Relaxed structures: RuNi4Al5

A uniaxial stress strained RuNi4Al5 along [001]. Positive strain is tensile. The atoms and the rest of the lattice relaxed, so that the only stress is the imposed one.

RuNi4Al5 (P4/mmm), relaxed in PBEsol (VASP):
{"group": "P4/mmm", "cell": {"a": 2.922, "c": 14.133}, "sites": [["Al", "1d", 0.5, 0.5, 0.5], ["Al", "2h", 0.5, 0.5, 0.1032], ["Al", "2h", 0.5, 0.5, 0.3028], ["Ni", "2g", 0, 0, 0.2051], ["Ni", "2g", 0, 0, 0.4007], ["Ru", "1a", 0, 0, 0]]}

RuNi4Al5 (P4/mmm), -0.75% uniaxial strain along [001], relaxed in r2SCAN (VASP):
{"group": "P4/mmm", "cell": {"a": 2.935, "c": 13.998}, "sites": [["Al", "1d", 0.5, 0.5, 0.5], ["Al", "2h", 0.5, 0.5, 0.103], ["Al", "2h", 0.5, 0.5, 0.303], ["Ni", "2g", 0, 0, 0.2059], ["Ni", "2g", 0, 0, 0.4011], ["Ru", "1a", 0, 0, 0]]}

RuNi4Al5 (P4/mmm), -0.75% uniaxial strain along [001], relaxed in PBEsol (VASP):
{"group": "P4/mmm", "cell": {"a": 2.93, "c": 14.027}, "sites": [["Al", "1d", 0.5, 0.5, 0.5], ["Al", "2h", 0.5, 0.5, 0.1032], ["Al", "2h", 0.5, 0.5, 0.3029], ["Ni", "2g", 0, 0, 0.2055], ["Ni", "2g", 0, 0, 0.4009], ["Ru", "1a", 0, 0, 0]]}

RuNi4Al5 (P4/mmm), +0.75% uniaxial strain along [001], relaxed in r2SCAN (VASP):
{"group": "P4/mmm", "cell": {"a": 2.919, "c": 14.209}, "sites": [["Al", "1d", 0.5, 0.5, 0.5], ["Al", "2h", 0.5, 0.5, 0.1031], ["Al", "2h", 0.5, 0.5, 0.3028], ["Ni", "2g", 0, 0, 0.2051], ["Ni", "2g", 0, 0, 0.4006], ["Ru", "1a", 0, 0, 0]]}

RuNi4Al5 (P4/mmm), +0.75% uniaxial strain along [001], relaxed in PBEsol (VASP):
{"group": "P4/mmm", "cell": {"a": 2.915, "c": 14.239}, "sites": [["Al", "1d", 0.5, 0.5, 0.5], ["Al", "2h", 0.5, 0.5, 0.1032], ["Al", "2h", 0.5, 0.5, 0.3027], ["Ni", "2g", 0, 0, 0.2048], ["Ni", "2g", 0, 0, 0.4004], ["Ru", "1a", 0, 0, 0]]}

RuNi4Al5 (P4/mmm), +1.5% uniaxial strain along [001], relaxed in r2SCAN (VASP):
{"group": "P4/mmm", "cell": {"a": 2.911, "c": 14.315}, "sites": [["Al", "1d", 0.5, 0.5, 0.5], ["Al", "2h", 0.5, 0.5, 0.103], ["Al", "2h", 0.5, 0.5, 0.3026], ["Ni", "2g", 0, 0, 0.2047], ["Ni", "2g", 0, 0, 0.4003], ["Ru", "1a", 0, 0, 0]]}

RuNi4Al5 (P4/mmm), +1.5% uniaxial strain along [001], relaxed in PBEsol (VASP):
{"group": "P4/mmm", "cell": {"a": 2.907, "c": 14.345}, "sites": [["Al", "1d", 0.5, 0.5, 0.5], ["Al", "2h", 0.5, 0.5, 0.1032], ["Al", "2h", 0.5, 0.5, 0.3025], ["Ni", "2g", 0, 0, 0.2045], ["Ni", "2g", 0, 0, 0.4002], ["Ru", "1a", 0, 0, 0]]}

RuNi4Al5 (P4/mmm), +1.5% uniaxial strain along [001], other dimensions held, relaxed in r2SCAN (VASP):
{"group": "P4/mmm", "cell": {"a": 2.927, "c": 14.315}, "sites": [["Al", "1d", 0.5, 0.5, 0.5], ["Al", "2h", 0.5, 0.5, 0.1027], ["Al", "2h", 0.5, 0.5, 0.3026], ["Ni", "2g", 0, 0, 0.2047], ["Ni", "2g", 0, 0, 0.4003], ["Ru", "1a", 0, 0, 0]]}

RuNi4Al5 (P4/mmm), +1.5% uniaxial strain along [001], other dimensions held, relaxed in PBEsol (VASP):
{"group": "P4/mmm", "cell": {"a": 2.922, "c": 14.345}, "sites": [["Al", "1d", 0.5, 0.5, 0.5], ["Al", "2h", 0.5, 0.5, 0.1029], ["Al", "2h", 0.5, 0.5, 0.3025], ["Ni", "2g", 0, 0, 0.2045], ["Ni", "2g", 0, 0, 0.4002], ["Ru", "1a", 0, 0, 0]]}
